Computed properties of Li3Co2ZnO6 (C2/m)

Li3Co2ZnO6 was built from Li3Co2CuO6 (C2/m) by replacing Cu by Zn.

We optimised the atoms and lattice with plane-wave PBEsol in VASP, keeping the symmetry. For comparison we relaxed it with the machine-learned potential SevenNet-0.

Computing times, on virtual CPUs of a shared server
Method | k-points | One run
PBEsol (VASP) | 10×5×10 | 3.6 min on 16 CPUs
SevenNet-0 | n/a | under 1 s on 1 CPU
One run is the wall time to compute the 12-atom cell from scratch, at fixed geometry with those k-points, plus any analysis of its bands, orbitals and charges, which differs between methods.

The density of states is a broadened average over interpolated bands, and can be 20% or more from the value at the Fermi level itself. The orbitals' densities at the program's own Fermi level add up to more than the PBEsol density of states. Two such values in three are over 10% too low, and some by half. PBEsol often misses the gap of magnetic compounds like this one. The spins were started parallel, and another order may lie lower.

{"space_group": "C2/m (No. 12)", "abc_angstrom": [12.511, 2.845, 5.746], "angles": [90, 102.8, 90], "sites": [["Li", "4i", 0.8343, 0, 0.1625], ["Li", "2d", 0, 0.5, 0.5], ["O", "4i", 0.6726, 0, 0.1184], ["O", "4i", 0.0145, 0, 0.2587], ["O", "4i", 0.3236, 0, 0.4389], ["Co", "4i", 0.1684, 0, 0.3359], ["Zn", "2b", 0, 0.5, 0]]}

At 0 K, SevenNet-0 finds no imaginary vibration in a supercell of 24 atoms.

Property | PBEsol | SevenNet-0
Formation energy (eV/atom) | −1.569 | n/a
Spin moment per atom (μB) | 0.08 | n/a
Volume per atom (Å³) | 8.31 | 8.71
Bulk modulus (GPa) | n/a | 90
Density of states within 0.4 eV of E_F (states/eV per atom) | 0.38 | n/a

It has no band gap in PBEsol, and the states at the Fermi level are mainly Co d and O p.